Crystal record: NbPtSi (Imma)

This crystal was derived from NbNiSi (Pnma) by relaxing it anew from a structure of space group Imma, then replacing Ni by Pt.

Structure relaxed by r2SCAN in the program VASP. Relaxed separately: the machine-learned potential MACE-MPA-0.

Computing times, on virtual CPUs of a shared Intel Xeon server
Method | k-points | One run
r2SCAN (VASP) | 11×11×11 | not given
r2SCAN (GPAW) | 11×11×11 | 4.9 min on 8 CPUs
MACE-MPA-0 | n/a | under 1 s on 1 CPU
One run is the wall time to compute the 6-atom cell from scratch, at fixed geometry with those k-points, plus any analysis of its bands, orbitals and charges, which differs between methods.

A machine-learned potential finds that this structure, once disturbed, distorts and gains at least 13 meV per atom. The density of states is a broadened average over interpolated bands, and can be 20% or more from the value at the Fermi level itself.

The crystal is orthorhombic (Imma). Its primitive cell in POSCAR format:
NbPtSi
1.0
-2.5862 2.523 3.4413
2.5862 -2.523 3.4413
2.5862 2.523 -3.4413
Si Pt Nb
2 2 2
Direct
0.5 0 0.5
0 0 0
0 0.5 0
0 0 0.5
0.3834 0.6334 0.75
0.6166 0.3666 0.25

Method | Formation energy (eV/atom) | Volume per atom (Å³) | Bulk modulus (GPa) | Density of states at E_F (states/eV per atom)
r2SCAN | −0.665 | 14.97 | n/a | 0.41
MACE-MPA-0 | −0.593 | 14.89 | 213 | n/a

It has no band gap in r2SCAN, and the states at the Fermi level are mainly Nb d and Pt d.

A sample of this composition has been made, with a cell that fits Pnma (quoted by Ackerbauer, 2009).

At 0 K, MACE-MPA-0 finds it unstable, with imaginary vibration at the zone centre (down to 25i cm⁻¹).